Monoclinic Na8GaNbO8 from first principles

This crystal was built from K8GaNbO8 (P-1; itself made from K4IrO4 by substitution) by replacing K by Na.

Method
PBE: plane-wave DFT (VASP), gave the structure
SevenNet-l3i5: machine-learned potential, relaxed for itself

Computing times, on virtual CPUs of a shared server
Method | k-points | One run
PBE (VASP) | 8×6×3 | 3 min on 12 CPUs
SevenNet-l3i5 | n/a | 1 s on 1 CPU
One run is the wall time to compute the 18-atom cell from scratch, at fixed geometry with those k-points, plus any analysis of its bands, orbitals and charges, which differs between methods.

The cell's proportions changed by 22% as it relaxed. A machine-learned potential finds that this structure, once disturbed, distorts and gains at least 260 meV per atom. The density of states is a broadened average over interpolated bands, and can be 20% or more from the value at the Fermi level itself.

Structure
data_Na8GaNbO8
_symmetry_space_group_name_H-M 'C2/m'
_symmetry_Int_Tables_number 12
_cell_length_a 11.636
_cell_length_b 4.169
_cell_length_c 11.615
_cell_angle_alpha 90
_cell_angle_beta 90.55
_cell_angle_gamma 90
loop_
_atom_site_label
_atom_site_fract_x
_atom_site_fract_y
_atom_site_fract_z
O1 0.3554 0 0.5768
O2 0.0784 0 0.1481
O3 0.4198 0 0.3528
O4 0.8526 0 0.0775
Na1 0.5846 0 0.2382
Na2 0.2302 0 0.4155
Na3 0.0892 0 0.7261
Na4 0.2673 0 0.093
Ga1 0 0.5 0.5
Nb1 0 0 0

Properties
Method | Formation energy (eV/atom) | Volume per atom (Å³) | Bulk modulus (GPa) | Density of states within 0.4 eV of E_F (states/eV per atom)
PBE | −1.569 | 15.65 | n/a | 0.26
SevenNet-l3i5 | −1.553 | 15.57 | 41 | n/a

It has no band gap in PBE, and the states at the Fermi level are mainly O p. Local-orbital LDA in the program SIESTA disagrees on the volume per atom, giving 14.37 Å³.

Stability
At 0 K, SevenNet-l3i5 finds it unstable, with imaginary vibration at the zone centre (down to 116i cm⁻¹).